Relaxed structures: Cd2ZnS2Se

In Cd2ZnS2Se, every Zn atom was replaced by Be, Mg, Sn or Hg. Each began in the structure of Cd2ZnS2Se, and the atoms and the lattice relaxed within its symmetry.

Cd2ZnS2Se (P3m1), relaxed in LDA (GPAW):
{"group": "P3m1", "cell": {"a": 3.996, "c": 9.95}, "sites": [["Cd", "1b", "1/3", "2/3", 0.9791], ["Cd", "1c", "2/3", "1/3", 0.3477], ["S", "1a", 0, 0, 0.4372], ["S", "1b", "1/3", "2/3", 0.7304], ["Se", "1c", "2/3", "1/3", 0.0888], ["Zn", "1a", 0, 0, 0.6668]]}

Cd2ZnS2Se (P3m1), relaxed in PBE+D3(BJ) (CP2K):
{"group": "P3m1", "cell": {"a": 4.081, "c": 10.187}, "sites": [["Cd", "1b", "1/3", "2/3", 0.9789], ["Cd", "1c", "2/3", "1/3", 0.3479], ["S", "1a", 0, 0, 0.4382], ["S", "1b", "1/3", "2/3", 0.7297], ["Se", "1c", "2/3", "1/3", 0.0892], ["Zn", "1a", 0, 0, 0.6662]]}

Cd2MgS2Se (P3m1), relaxed in PBE (VASP):
{"group": "P3m1", "cell": {"a": 4.2, "c": 10.297}, "sites": [["Cd", "1b", "1/3", "2/3", 0.9847], ["Cd", "1c", "2/3", "1/3", 0.3461], ["Mg", "1a", 0, 0, 0.6684], ["S", "1a", 0, 0, 0.4293], ["S", "1b", "1/3", "2/3", 0.7355], ["Se", "1c", "2/3", "1/3", 0.0861]]}

Cd2HgS2Se (P3m1), relaxed in LDA (GPAW):
{"group": "P3m1", "cell": {"a": 4.142, "c": 10.146}, "sites": [["Cd", "1b", "1/3", "2/3", 0.9921], ["Cd", "1c", "2/3", "1/3", 0.3419], ["Hg", "1a", 0, 0, 0.6662], ["S", "1a", 0, 0, 0.417], ["S", "1b", "1/3", "2/3", 0.7472], ["Se", "1c", "2/3", "1/3", 0.0856]]}

Cd2HgS2Se (P3m1), relaxed in PBE+D3(BJ) (CP2K):
{"group": "P3m1", "cell": {"a": 4.238, "c": 10.369}, "sites": [["Cd", "1b", "1/3", "2/3", 0.9918], ["Cd", "1c", "2/3", "1/3", 0.3423], ["Hg", "1a", 0, 0, 0.6664], ["S", "1a", 0, 0, 0.4179], ["S", "1b", "1/3", "2/3", 0.746], ["Se", "1c", "2/3", "1/3", 0.0856]]}

Cd2SnS2Se (P3m1), held on the lattice of Cd2ZnS2Se, relaxed in PBE (VASP):
{"group": "P3m1", "cell": {"a": 4.13, "c": 10.244}, "sites": [["Cd", "1b", "1/3", "2/3", 0.0071], ["Cd", "1c", "2/3", "1/3", 0.3357], ["S", "1a", 0, 0, 0.3928], ["S", "1b", "1/3", "2/3", 0.7684], ["Se", "1c", "2/3", "1/3", 0.0867], ["Sn", "1a", 0, 0, 0.6594]]}
